Sc5YGaN7 (R3m)

Sc5YGaN7 was derived from Sc5InGaN7 (R3m; itself made from ScN by substitution) by replacing In by Y.

How was it computed?
The geometry is from r2SCAN (VASP, 520 eV cutoff) under symmetry constraints. Single-point runs followed with the hybrid HSE06 (VASP). Values from PBEsol (VASP) follow a separate relaxation.

Computing times, on virtual CPUs of a shared Intel Xeon server
Method | k-points | One run
r2SCAN (VASP) | 9×9×9 | 3.9 min on 8 CPUs
PBEsol (VASP) | 9×9×9 | 2.6 min on 6 CPUs
TASK (VASP) | 9×9×9 | 20 min on 8 CPUs
HSE06 (VASP) | 5×5×5 | 2 h on 16 CPUs
One run is the wall time to compute the 14-atom cell from scratch, at fixed geometry with those k-points, plus any analysis of its bands, orbitals and charges, which differs between methods.

Where are the atoms?
The crystal is trigonal (R3m). Its primitive cell in extended XYZ format, in Å:
14
Lattice="1.6067 2.7829 0 -1.6067 2.7829 0 0 -1.8552 18.1773" pbc="T T T"
N 0 1.855 16.836
N 0 3.71 14.24
N 0 0 11.645
N 0 1.855 9.079
N 0 3.71 6.741
N 0 0 3.852
N 0 1.855 1.255
Sc 0 3.71 18.127
Sc 0 0 15.531
Sc 0 1.855 12.935
Sc 0 3.71 10.336
Sc 0 3.71 2.544
Ga 0 0 7.897
Y 0 1.855 5.31

Y has 6 N at 2.34 to 2.36 Å; Sc has 6 N at 2.24 to 2.27 Å; Ga has 6 N at 2.19 to 2.20 Å.

What does the calculation predict?
Property | r2SCAN | HSE06 | PBEsol
Band gap (eV) | 0.59 | 1.18 | 0.10
Formation energy (eV/atom) | −1.859 | n/a | −1.751
Volume per atom (Å³) | 11.61 | n/a | 11.36
Harmonic-mean electron mass (m_e) | 0.315 | n/a | n/a
Harmonic-mean hole mass (m_e) | 0.58 | n/a | n/a

In r2SCAN the gap is indirect; the valence edge is mainly N p; the conduction edge is mainly Sc d.

What is known of its stability?
At 0 K, the machine-learned potential PET-OMat-S finds no imaginary vibration in a supercell of 56 atoms.